Relaxed structures: InPbSb

Biaxial strain was applied to InPbSb in the (0001) plane. Positive strain is tensile. The atoms and the rest of the lattice relaxed, so that the only stress is the imposed one.

InPbSb (P63mc), -3% biaxial strain in the (0001) plane, relaxed in r2SCAN (VASP):
{"group": "P6_3mc", "cell": {"a": 4.269, "c": 11.671}, "sites": [["In", "2b", "1/3", "2/3", 0.0113], ["Pb", "2b", "1/3", "2/3", 0.319], ["Sb", "2a", 0, 0, 0.1566]]}

InPbSb (P63mc), -3% biaxial strain in the (0001) plane, relaxed in PBEsol (VASP):
{"group": "P6_3mc", "cell": {"a": 4.208, "c": 11.53}, "sites": [["In", "2b", "1/3", "2/3", 0.0086], ["Pb", "2b", "1/3", "2/3", 0.3218], ["Sb", "2a", 0, 0, 0.1566]]}

InPbSb (P63mc), -3% biaxial strain in the (0001) plane, relaxed in TM (VASP):
{"group": "P6_3mc", "cell": {"a": 4.192, "c": 11.523}, "sites": [["In", "2b", "1/3", "2/3", 0.0089], ["Pb", "2b", "1/3", "2/3", 0.323], ["Sb", "2a", 0, 0, 0.1551]]}

InPbSb (P63mc), -1.5% biaxial strain in the (0001) plane, relaxed in r2SCAN (VASP):
{"group": "P6_3mc", "cell": {"a": 4.335, "c": 11.529}, "sites": [["In", "2b", "1/3", "2/3", 0.0114], ["Pb", "2b", "1/3", "2/3", 0.3193], ["Sb", "2a", 0, 0, 0.1563]]}

InPbSb (P63mc), -1.5% biaxial strain in the (0001) plane, relaxed in PBEsol (VASP):
{"group": "P6_3mc", "cell": {"a": 4.274, "c": 11.362}, "sites": [["In", "2b", "1/3", "2/3", 0.0087], ["Pb", "2b", "1/3", "2/3", 0.3221], ["Sb", "2a", 0, 0, 0.1561]]}

InPbSb (P63mc), -1.5% biaxial strain in the (0001) plane, relaxed in TM (VASP):
{"group": "P6_3mc", "cell": {"a": 4.256, "c": 11.341}, "sites": [["In", "2b", "1/3", "2/3", 0.0092], ["Pb", "2b", "1/3", "2/3", 0.3236], ["Sb", "2a", 0, 0, 0.1543]]}

InPbSb (P63mc), +1.5% biaxial strain in the (0001) plane, relaxed in r2SCAN (VASP):
{"group": "P6_3mc", "cell": {"a": 4.467, "c": 11.245}, "sites": [["In", "2b", "1/3", "2/3", 0.0109], ["Pb", "2b", "1/3", "2/3", 0.3198], ["Sb", "2a", 0, 0, 0.1563]]}

InPbSb (P63mc), +1.5% biaxial strain in the (0001) plane, relaxed in PBEsol (VASP):
{"group": "P6_3mc", "cell": {"a": 4.404, "c": 11.033}, "sites": [["In", "2b", "1/3", "2/3", 0.0083], ["Pb", "2b", "1/3", "2/3", 0.3235], ["Sb", "2a", 0, 0, 0.1552]]}

InPbSb (P63mc), +1.5% biaxial strain in the (0001) plane, relaxed in TM (VASP):
{"group": "P6_3mc", "cell": {"a": 4.386, "c": 10.993}, "sites": [["In", "2b", "1/3", "2/3", 0.0089], ["Pb", "2b", "1/3", "2/3", 0.3254], ["Sb", "2a", 0, 0, 0.1527]]}

InPbSb (P63mc), +3% biaxial strain in the (0001) plane, relaxed in r2SCAN (VASP):
{"group": "P6_3mc", "cell": {"a": 4.533, "c": 11.095}, "sites": [["In", "2b", "1/3", "2/3", 0.0103], ["Pb", "2b", "1/3", "2/3", 0.32], ["Sb", "2a", 0, 0, 0.1568]]}

InPbSb (P63mc), +3% biaxial strain in the (0001) plane, relaxed in PBEsol (VASP):
{"group": "P6_3mc", "cell": {"a": 4.469, "c": 10.84}, "sites": [["In", "2b", "1/3", "2/3", 0.0075], ["Pb", "2b", "1/3", "2/3", 0.3245], ["Sb", "2a", 0, 0, 0.1549]]}

InPbSb (P63mc), +3% biaxial strain in the (0001) plane, relaxed in TM (VASP):
{"group": "P6_3mc", "cell": {"a": 4.451, "c": 10.789}, "sites": [["In", "2b", "1/3", "2/3", 0.0076], ["Pb", "2b", "1/3", "2/3", 0.3269], ["Sb", "2a", 0, 0, 0.1525]]}

InPbSb (P63mc), +3% biaxial strain in the (0001) plane, other dimensions held, relaxed in r2SCAN (VASP):
{"group": "P6_3mc", "cell": {"a": 4.533, "c": 11.395}, "sites": [["In", "2b", "1/3", "2/3", 0.0122], ["Pb", "2b", "1/3", "2/3", 0.3158], ["Sb", "2a", 0, 0, 0.159]]}

InPbSb (P63mc), +3% biaxial strain in the (0001) plane, other dimensions held, relaxed in PBEsol (VASP):
{"group": "P6_3mc", "cell": {"a": 4.469, "c": 11.202}, "sites": [["In", "2b", "1/3", "2/3", 0.01], ["Pb", "2b", "1/3", "2/3", 0.3202], ["Sb", "2a", 0, 0, 0.1568]]}

InPbSb (P63mc), +3% biaxial strain in the (0001) plane, other dimensions held, relaxed in TM (VASP):
{"group": "P6_3mc", "cell": {"a": 4.451, "c": 11.16}, "sites": [["In", "2b", "1/3", "2/3", 0.0108], ["Pb", "2b", "1/3", "2/3", 0.3225], ["Sb", "2a", 0, 0, 0.1537]]}
